Trigonal Na2CdS2 from first principles

The starting structure is a calculated one, made by putting other elements into a structure from the Materials Project or the Crystallography Open Database and relaxing it with the learned potential PET-OMat.

Method
Structure relaxed by r2SCAN in the program VASP. Also run on that structure: the hybrid HSE06 (VASP).

Computing times, on virtual CPUs of a shared AMD EPYC server
Method | k-points | One run
r2SCAN (VASP) | 7×7×4 | 78 s on 1 CPU
MS2 (VASP) | 7×7×4 | 64 s on 1 CPU
HSE06 (VASP) | 4×4×2 | 2.4 min on 1 CPU
DD-RSH-CAM (VASP) | 4×4×2 | 3.2 min on 1 CPU
One run is the wall time to compute the 5-atom cell from scratch, at fixed geometry with those k-points, plus any analysis of its bands, orbitals and charges, which differs between methods. One run of DD-RSH-CAM (VASP) leaves out the run for its permittivity.

The formation energy's elemental references include the S8 molecule. For the thermal conductivity, force constants were fitted to randomly displaced supercells, with k-meshes of their own, for the phonons' Boltzmann equation with three-phonon, four-phonon and isotope scattering. The crystal is perfect, ordered and at its 0 K volume, and conduction and scattering by electrons are left out. With r2SCAN or PBEsol, half of about 90 measured crystals came within a fifth and nine in ten within a factor of 2, not counting the softest and most anharmonic, for which no value is given. Heat that tunnels between modes is added, by Wigner's formula. Where no program gave Born charges under r2SCAN, PBEsol's were used, which in eleven tests changed a value by up to 4%. Where vibrations are sensitive to thermal motion, as here, PBEsol has typically come out a sixth too low. A learned potential lacks long-range dipole forces, and is typically 10 to 25% from DFT.

Structure
{"space_group": "P3m1 (No. 156)", "abc_angstrom": [4.358, 4.358, 6.732], "angles": [90, 90, 120], "sites": [["Na", "1b", 0.3333, 0.6667, 0.001], ["Na", "1c", 0.6667, 0.3333, 0.3126], ["S", "1b", 0.3333, 0.6667, 0.5814], ["S", "1a", 0, 0, 0.0917], ["Cd", "1a", 0, 0, 0.711]]}

Stability
At 0 K, PBEsol in the program VASP finds no imaginary vibration at the zone centre.

Properties
Band gap (eV): r2SCAN gives 1.51, HSE06 gives 2.03
Formation energy (eV/atom): r2SCAN gives −1.084
Volume per atom (Å³): r2SCAN gives 22.15
Mean lattice thermal conductivity at 300 K (W/(m K)): r2SCAN gives 1.60

In r2SCAN the gap is direct; the valence edge is mainly S p; the conduction edge is mainly Cd s and S s. WC in the program GPAW disagrees on the band gap, giving 0.90 eV. SOGGA typically makes a semiconductor's gap 1.2 eV too narrow. SOGGA in the program VASP disagrees on the band gap, giving 0.96 eV.